Relaxed structures: Pd2Sn

In Pd2Sn, one Sn atom in 8 was replaced by Li, Pt or Au. All runs used one cell of 24 atoms, in which the atoms and the lattice relaxed.

Li substituting for Sn in Pd2Sn (Pnma), 1 in 8, relaxed in r2SCAN:
24
Lattice="-5.6673 4.2437 -0.0053 5.6673 4.2437 0.0053 -0.0075 -4.2437 -8.1993" pbc="T T T"
Pd -1.807 1.061 -7.665
Pd 3.699 1.061 -7.648
Sn -4.423 1.061 -7.265
Sn 1.05 1.061 -7.241
Pd -0.344 -1.108 -6.454
Pd -0.344 3.23 -6.454
Pd 2.515 -1.036 -5.858
Pd 2.515 3.158 -5.858
Li -1.813 1.061 -5.002
Sn 3.962 1.061 -4.973
Pd 0.776 1.061 -4.609
Pd 0.93 5.305 -4.62
Pd -0.953 -1.019 -3.603
Pd -0.953 3.141 -3.603
Sn -3.924 3.175 -3.258
Sn 1.743 3.191 -3.253
Pd -2.497 5.305 -2.357
Pd -2.505 1.061 -2.347
Pd 0.36 1.061 -1.726
Pd 0.334 5.305 -1.708
Sn -1.113 3.152 -0.916
Sn 4.554 3.213 -0.911
Pd -3.758 3.173 -0.535
Pd 1.909 3.192 -0.529

Li substituting for Sn in Pd2Sn (Pnma), 1 in 8, relaxed in PBEsol:
24
Lattice="-5.6031 4.2169 -0.0008 5.6031 4.2169 0.0008 -0.0009 -4.2169 -8.1586" pbc="T T T"
Pd -1.802 1.054 -7.607
Pd 3.687 1.054 -7.608
Sn -4.417 1.054 -7.241
Sn 1.043 1.054 -7.222
Pd -0.346 -1.085 -6.391
Pd -0.346 3.193 -6.391
Pd 2.483 -1.043 -5.854
Pd 2.483 3.152 -5.854
Li -1.801 1.054 -4.962
Sn 3.884 1.054 -4.939
Pd 0.78 1.054 -4.6
Pd 0.911 5.271 -4.607
Pd -0.94 -1.012 -3.58
Pd -0.94 3.121 -3.58
Sn -3.859 3.152 -3.247
Sn 1.745 3.173 -3.246
Pd -2.459 1.054 -2.311
Pd -2.454 5.271 -2.312
Pd 0.367 1.054 -1.751
Pd 0.347 5.271 -1.731
Sn -1.078 3.141 -0.9
Sn 4.525 3.184 -0.9
Pd -3.715 3.154 -0.534
Pd 1.888 3.171 -0.534

Pt substituting for Sn in Pd2Sn (Pnma), 1 in 8, relaxed in r2SCAN:
24
Lattice="-5.6775 4.2311 -0.0696 5.6775 4.2311 0.0696 -0.1007 -4.2311 -8.2606" pbc="T T T"
Pd -1.942 1.058 -7.739
Pd 3.62 1.058 -7.651
Sn -4.593 1.058 -7.407
Sn 0.96 1.058 -7.295
Pd -0.467 -1.081 -6.485
Pd -0.467 3.196 -6.485
Pd 2.376 -0.996 -5.954
Pd 2.376 3.112 -5.954
Pt -1.958 1.058 -4.993
Sn 3.872 1.058 -4.952
Pd 0.836 5.289 -4.689
Pd 0.78 1.058 -4.595
Pd -0.896 -1.046 -3.572
Pd -0.896 3.161 -3.572
Sn -3.873 3.114 -3.368
Sn 1.805 3.232 -3.298
Pd -2.528 5.289 -2.391
Pd -2.462 1.058 -2.301
Pd 0.319 5.289 -1.769
Pd 0.363 1.058 -1.734
Sn -1.11 3.155 -0.9
Sn 4.567 3.191 -0.831
Pd -3.785 3.157 -0.63
Pd 1.893 3.19 -0.56

Pt substituting for Sn in Pd2Sn (Pnma), 1 in 8, relaxed in PBEsol:
24
Lattice="-5.6252 4.182 -0.0842 5.6252 4.182 0.0842 -0.1213 -4.182 -8.2405" pbc="T T T"
Pd -1.99 1.045 -7.696
Pd 3.579 1.045 -7.607
Sn -4.642 1.045 -7.424
Sn 0.918 1.045 -7.297
Pd -0.517 -1.041 -6.425
Pd -0.517 3.132 -6.425
Pd 2.306 -1.006 -5.974
Pd 2.306 3.097 -5.974
Pt -1.97 1.045 -4.957
Sn 3.773 1.045 -4.916
Pd 0.778 5.227 -4.7
Pd 0.771 1.045 -4.599
Pd -0.872 -1.031 -3.547
Pd -0.872 3.122 -3.547
Sn -3.8 3.058 -3.391
Sn 1.825 3.215 -3.307
Pd -2.479 5.227 -2.356
Pd -2.401 1.045 -2.262
Pd 0.384 1.045 -1.774
Pd 0.346 5.227 -1.801
Sn -1.072 3.13 -0.881
Sn 4.553 3.142 -0.797
Pd -3.744 3.123 -0.658
Pd 1.881 3.15 -0.574

Au substituting for Sn in Pd2Sn (Pnma), 1 in 8, relaxed in r2SCAN:
24
Lattice="-5.6998 4.2587 -0.0318 5.6998 4.2587 0.0318 -0.0458 -4.2587 -8.2404" pbc="T T T"
Pd -1.861 1.065 -7.774
Pd 3.658 1.065 -7.677
Sn -4.497 1.065 -7.342
Sn 1.008 1.065 -7.268
Pd -0.389 -1.132 -6.512
Pd -0.389 3.261 -6.512
Pd 2.442 -0.989 -5.9
Pd 2.442 3.118 -5.9
Au -1.852 1.065 -5.032
Sn 3.959 1.065 -4.987
Pd 0.908 5.323 -4.654
Pd 0.859 1.065 -4.582
Pd -0.91 -1.078 -3.574
Pd -0.91 3.207 -3.574
Sn -3.941 3.169 -3.28
Sn 1.759 3.219 -3.248
Pd -2.54 5.323 -2.392
Pd -2.513 1.065 -2.34
Pd 0.353 1.065 -1.71
Pd 0.318 5.323 -1.727
Sn -1.132 3.156 -0.914
Sn 4.568 3.232 -0.882
Pd -3.795 3.177 -0.567
Pd 1.905 3.211 -0.535

Au substituting for Sn in Pd2Sn (Pnma), 1 in 8, relaxed in PBEsol:
24
Lattice="-5.6293 4.2285 -0.0401 5.6293 4.2285 0.0401 -0.0574 -4.2285 -8.2052" pbc="T T T"
Pd -1.878 1.057 -7.721
Pd 3.621 1.057 -7.632
Sn -4.511 1.057 -7.331
Sn 0.975 1.057 -7.251
Pd -0.418 -1.103 -6.445
Pd -0.418 3.217 -6.445
Pd 2.389 -1 -5.907
Pd 2.389 3.114 -5.907
Au -1.853 1.057 -4.994
Sn 3.86 1.057 -4.947
Pd 0.849 1.057 -4.573
Pd 0.872 5.286 -4.642
Pd -0.896 -1.068 -3.553
Pd -0.896 3.182 -3.553
Sn -3.86 3.139 -3.289
Sn 1.769 3.204 -3.249
Pd -2.458 1.057 -2.306
Pd -2.491 5.286 -2.349
Pd 0.362 1.057 -1.74
Pd 0.33 5.286 -1.75
Sn -1.092 3.143 -0.897
Sn 4.537 3.2 -0.857
Pd -3.751 3.156 -0.582
Pd 1.879 3.187 -0.542
